Computed properties of ScAgCu2F8 (I-4)

ScAgCu2F8 was built from YAgCu2F8 (I-4) by replacing Y by Sc.

How was it computed?
We optimised the atoms and lattice with plane-wave PBEsol in our DFT code, keeping the symmetry. For comparison we relaxed it with the machine-learned potential SevenNet-0 and r2SCAN (our DFT code).

Computing times, on virtual CPUs of a shared AMD EPYC server
Method | k-points | One run
PBEsol (our DFT code) | 6×6×6 | 1.7 min on 2 CPUs
r2SCAN (our DFT code) | 6×6×6 | 2.3 min on 2 CPUs
MS-B86bl (VASP) | 6×6×6 | not given
HSE06 (VASP) | 3×3×3 | not given
r2SCANh (our DFT code) | 3×3×3 | 73 s on 8 CPUs
SevenNet-0 | n/a | under 1 s on 1 CPU
PBEsol+DMFT (w2dynamics) | 8×8×8 | not given
One run is the wall time to compute the 12-atom cell from scratch, at fixed geometry with those k-points, plus any analysis of its bands, orbitals and charges, which differs between methods. Semilocal runs correct the energies, forces and stresses of r2SCANh (our DFT code) for a coarse k-mesh, and a single run's time leaves them out. DMFT's k-points and times are for primitive cells, which can have fewer atoms, and one run covers its bands and all the iterations of its loop.

Bulk ScAgCu2F8 was computed with parallel spins. At its relaxed geometry under PBEsol, the lower of two antiparallel starts ends within 15 meV per magnetic atom, so the true order is left open.

What does the calculation predict?
Property | PBEsol | SevenNet-0 | r2SCAN
Band gap (eV) | 0.00 | n/a | 0.43
Formation energy (eV/atom) | −2.113 | −2.138 | −2.445
Spin moment per atom (μB) | 0.17 | n/a | 0.17
Volume per atom (Å³) | 12.09 | 12.69 | 12.19
Bulk modulus (GPa) | n/a | 79 | n/a
Highest TO phonon at Γ (cm⁻¹) | 503 | 461 | 535

It has no band gap in PBEsol. Dynamical mean-field theory (PBEsol+DMFT in w2dynamics; U = 9.4 eV and J = 0.98 eV on Cu d; a static U of 12 eV on F p) describes the paramagnet at 600 K. Such results depend on U and J, and a gap is typically 0.6 eV off. The paramagnet is an insulator, whose states are 0% Cu d just below the gap and 41% just above. It has a gap of about 3.9 eV and unscreened d moments of up to 1.0 μB.

What is known of its stability?
At 0 K, PBEsol finds a vibration that is very soft or unstable.

Where are the atoms?
data_ScAgCu2F8
_symmetry_space_group_name_H-M 'I-4'
_symmetry_Int_Tables_number 82
_cell_length_a 5.317
_cell_length_b 5.317
_cell_length_c 10.267
_cell_angle_alpha 90
_cell_angle_beta 90
_cell_angle_gamma 90
loop_
_atom_site_label
_atom_site_fract_x
_atom_site_fract_y
_atom_site_fract_z
F1 0.3641 0.1964 0.0716
F2 0.2756 0.2971 0.3065
Cu1 0 0 0.5
Cu2 0 0.5 0.25
Sc1 0.5 0 0.25
Ag1 0 0 0

Sc has 8 F at 2.06 to 2.23 Å; Cu has 4 F at 1.91 to 1.92 Å; Ag has 8 F at 2.32 to 2.56 Å.